Relaxed structures: SnGeSe4

In a sheet of SnGeSe4, every Ge atom was replaced by Si, Ti or Zr. Each began in the structure of SnGeSe4, and the atoms and the in-plane lattice relaxed within its symmetry.

A sheet of SnSiSe4, relaxed in PBEsol (VASP):
6
Lattice="3.6168 0 0 0 6.3565 0 0 0 16.0717" pbc="T T F"
Se 1.808 1.247 6.501
Se 0 4.106 6.557
Sn 0 0 8.036
Si 1.808 3.178 8.036
Se 0 2.25 9.515
Se 1.808 5.109 9.571

A sheet of SnTiSe4, held on the lattice of SnGeSe4, relaxed in PBEsol (VASP):
6
Lattice="3.6897 0 0 0 6.4036 0 0 0 16.1639" pbc="T T F"
Se 1.845 1.204 6.509
Se 0 4.16 6.553
Sn 0 0 8.082
Ti 1.845 3.202 8.082
Se 0 2.243 9.611
Se 1.845 5.199 9.655
